Relaxed structures: Ag2In

Biaxial strain was applied to Ag2In in the (100) plane. Positive strain is tensile. Indices refer to the conventional cell of the ordered crystal (Pmm2). The atoms and the rest of the lattice relaxed, so that the only stress is the imposed one.

Ag2In (Pmm2), relaxed in PBE (VASP):
{"group": "Pmm2", "cell": {"a": 3.129, "b": 4.81, "c": 16.112}, "sites": [["Ag", "1a", 0, 0, 0.2804], ["Ag", "1a", 0, 0, 0.5869], ["Ag", "1b", 0, 0.5, 0.0679], ["Ag", "1b", 0, 0.5, 0.3881], ["Ag", "1c", 0.5, 0, 0.1228], ["Ag", "1c", 0.5, 0, 0.4345], ["Ag", "1d", 0.5, 0.5, 0.5397], ["Ag", "1d", 0.5, 0.5, 0.9051], ["In", "1a", 0, 0, 0.9643], ["In", "1b", 0, 0.5, 0.6978], ["In", "1c", 0.5, 0, 0.7833], ["In", "1d", 0.5, 0.5, 0.2291]]}

Ag2In (Pmm2), relaxed in PBE+D3 (CP2K):
{"group": "Pmm2", "cell": {"a": 3.074, "b": 4.772, "c": 15.858}, "sites": [["Ag", "1a", 0, 0, 0.2804], ["Ag", "1a", 0, 0, 0.5893], ["Ag", "1b", 0, 0.5, 0.0677], ["Ag", "1b", 0, 0.5, 0.3878], ["Ag", "1c", 0.5, 0, 0.1225], ["Ag", "1c", 0.5, 0, 0.4355], ["Ag", "1d", 0.5, 0.5, 0.5403], ["Ag", "1d", 0.5, 0.5, 0.9028], ["In", "1a", 0, 0, 0.9635], ["In", "1b", 0, 0.5, 0.6984], ["In", "1c", 0.5, 0, 0.7826], ["In", "1d", 0.5, 0.5, 0.2291]]}

Ag2In (Pmm2), -1.2% biaxial strain in the (100) plane, relaxed in PBE (VASP):
{"group": "Pmm2", "cell": {"a": 3.171, "b": 4.752, "c": 15.918}, "sites": [["Ag", "1a", 0, 0, 0.2797], ["Ag", "1a", 0, 0, 0.587], ["Ag", "1b", 0, 0.5, 0.0679], ["Ag", "1b", 0, 0.5, 0.3893], ["Ag", "1c", 0.5, 0, 0.122], ["Ag", "1c", 0.5, 0, 0.4339], ["Ag", "1d", 0.5, 0.5, 0.5411], ["Ag", "1d", 0.5, 0.5, 0.9043], ["In", "1a", 0, 0, 0.9632], ["In", "1b", 0, 0.5, 0.699], ["In", "1c", 0.5, 0, 0.7824], ["In", "1d", 0.5, 0.5, 0.2302]]}

Ag2In (Pmm2), -1.2% biaxial strain in the (100) plane, relaxed in PBE+D3 (CP2K):
{"group": "Pmm2", "cell": {"a": 3.113, "b": 4.715, "c": 15.665}, "sites": [["Ag", "1a", 0, 0, 0.2796], ["Ag", "1a", 0, 0, 0.5892], ["Ag", "1b", 0, 0.5, 0.0678], ["Ag", "1b", 0, 0.5, 0.3887], ["Ag", "1c", 0.5, 0, 0.1217], ["Ag", "1c", 0.5, 0, 0.4349], ["Ag", "1d", 0.5, 0.5, 0.5415], ["Ag", "1d", 0.5, 0.5, 0.9027], ["In", "1a", 0, 0, 0.9628], ["In", "1b", 0, 0.5, 0.6994], ["In", "1c", 0.5, 0, 0.782], ["In", "1d", 0.5, 0.5, 0.2298]]}

Ag2In (Pmm2), +1.2% biaxial strain in the (100) plane, relaxed in PBE (VASP):
{"group": "Pmm2", "cell": {"a": 3.095, "b": 4.867, "c": 16.304}, "sites": [["Ag", "1a", 0, 0, 0.281], ["Ag", "1a", 0, 0, 0.5863], ["Ag", "1b", 0, 0.5, 0.0682], ["Ag", "1b", 0, 0.5, 0.3874], ["Ag", "1c", 0.5, 0, 0.1236], ["Ag", "1c", 0.5, 0, 0.4346], ["Ag", "1d", 0.5, 0.5, 0.5385], ["Ag", "1d", 0.5, 0.5, 0.9062], ["In", "1a", 0, 0, 0.9652], ["In", "1b", 0, 0.5, 0.6966], ["In", "1c", 0.5, 0, 0.784], ["In", "1d", 0.5, 0.5, 0.2285]]}

Ag2In (Pmm2), +1.2% biaxial strain in the (100) plane, relaxed in PBE+D3 (CP2K):
{"group": "Pmm2", "cell": {"a": 3.038, "b": 4.83, "c": 16.045}, "sites": [["Ag", "1a", 0, 0, 0.281], ["Ag", "1a", 0, 0, 0.5887], ["Ag", "1b", 0, 0.5, 0.0675], ["Ag", "1b", 0, 0.5, 0.3871], ["Ag", "1c", 0.5, 0, 0.1232], ["Ag", "1c", 0.5, 0, 0.4355], ["Ag", "1d", 0.5, 0.5, 0.5391], ["Ag", "1d", 0.5, 0.5, 0.9031], ["In", "1a", 0, 0, 0.9645], ["In", "1b", 0, 0.5, 0.6978], ["In", "1c", 0.5, 0, 0.7839], ["In", "1d", 0.5, 0.5, 0.2285]]}

Ag2In (Pmm2), +2.4% biaxial strain in the (100) plane, relaxed in PBE (VASP):
{"group": "Pmm2", "cell": {"a": 3.053, "b": 4.925, "c": 16.498}, "sites": [["Ag", "1a", 0, 0, 0.2816], ["Ag", "1a", 0, 0, 0.5855], ["Ag", "1b", 0, 0.5, 0.0685], ["Ag", "1b", 0, 0.5, 0.3869], ["Ag", "1c", 0.5, 0, 0.1242], ["Ag", "1c", 0.5, 0, 0.4345], ["Ag", "1d", 0.5, 0.5, 0.5376], ["Ag", "1d", 0.5, 0.5, 0.9073], ["In", "1a", 0, 0, 0.9656], ["In", "1b", 0, 0.5, 0.6958], ["In", "1c", 0.5, 0, 0.7843], ["In", "1d", 0.5, 0.5, 0.2281]]}

Ag2In (Pmm2), +2.4% biaxial strain in the (100) plane, relaxed in PBE+D3 (CP2K):
{"group": "Pmm2", "cell": {"a": 2.993, "b": 4.887, "c": 16.235}, "sites": [["Ag", "1a", 0, 0, 0.2819], ["Ag", "1a", 0, 0, 0.5882], ["Ag", "1b", 0, 0.5, 0.0674], ["Ag", "1b", 0, 0.5, 0.3868], ["Ag", "1c", 0.5, 0, 0.124], ["Ag", "1c", 0.5, 0, 0.4357], ["Ag", "1d", 0.5, 0.5, 0.5384], ["Ag", "1d", 0.5, 0.5, 0.9032], ["In", "1a", 0, 0, 0.9647], ["In", "1b", 0, 0.5, 0.6971], ["In", "1c", 0.5, 0, 0.7842], ["In", "1d", 0.5, 0.5, 0.2283]]}

Ag2In (Pmm2), +2.4% biaxial strain in the (100) plane, other dimensions held, relaxed in PBE (VASP):
{"group": "Pmm2", "cell": {"a": 3.129, "b": 4.925, "c": 16.498}, "sites": [["Ag", "1a", 0, 0, 0.2806], ["Ag", "1a", 0, 0, 0.5816], ["Ag", "1b", 0, 0.5, 0.0711], ["Ag", "1b", 0, 0.5, 0.3867], ["Ag", "1c", 0.5, 0, 0.1247], ["Ag", "1c", 0.5, 0, 0.4322], ["Ag", "1d", 0.5, 0.5, 0.5362], ["Ag", "1d", 0.5, 0.5, 0.9123], ["In", "1a", 0, 0, 0.9672], ["In", "1b", 0, 0.5, 0.6931], ["In", "1c", 0.5, 0, 0.7851], ["In", "1d", 0.5, 0.5, 0.2294]]}

Ag2In (Pmm2), +2.4% biaxial strain in the (100) plane, other dimensions held, relaxed in PBE+D3 (CP2K):
{"group": "Pmm2", "cell": {"a": 3.074, "b": 4.887, "c": 16.235}, "sites": [["Ag", "1a", 0, 0, 0.2807], ["Ag", "1a", 0, 0, 0.5849], ["Ag", "1b", 0, 0.5, 0.0697], ["Ag", "1b", 0, 0.5, 0.3868], ["Ag", "1c", 0.5, 0, 0.1242], ["Ag", "1c", 0.5, 0, 0.4336], ["Ag", "1d", 0.5, 0.5, 0.5375], ["Ag", "1d", 0.5, 0.5, 0.9071], ["In", "1a", 0, 0, 0.966], ["In", "1b", 0, 0.5, 0.6955], ["In", "1c", 0.5, 0, 0.7848], ["In", "1d", 0.5, 0.5, 0.2294]]}
